Relaxed structures: SiC2

Films of SiC2 were cut with (11-20) or (10-11) faces. Each has the bulk's composition, and bare surfaces. The in-plane lattice was held at the bulk's, and all atoms relaxed.

The (10-11) surface of SiC2 (P-3m1), 11.9 Å film, relaxed in PBEsol (GPAW):
30
Lattice="2.9137 0 0 -1.4569 7.8413 0 0 0 24.1755" pbc="T T F"
Si 0 2.452 6.515
C 1.457 3.902 7.041
C 1.457 5.275 7.048
C 1.457 1.603 7.476
Si 0 5.859 7.999
C 1.457 2.902 8.286
Si 1.457 0.295 8.752
C 0 3.185 9.222
C 0 4.677 9.5
C 0 0.727 9.847
C 0 2.149 10.457
Si 1.457 5.104 10.532
Si 1.457 7.36 11.234
C 1.457 2.382 11.429
C 1.457 3.843 11.892
C 0 7.778 12.284
C 1.457 1.398 12.747
Si 0 4.261 12.942
Si 0 6.518 13.643
C 0 1.631 13.719
C 0 3.054 14.328
C 1.457 6.945 14.675
C 0 0.596 14.953
Si 1.457 3.486 15.424
C 1.457 0.878 15.89
Si 1.457 5.763 16.176
C 1.457 2.177 16.699
C 0 6.347 17.128
C 0 7.719 17.134
Si 0 1.328 17.661
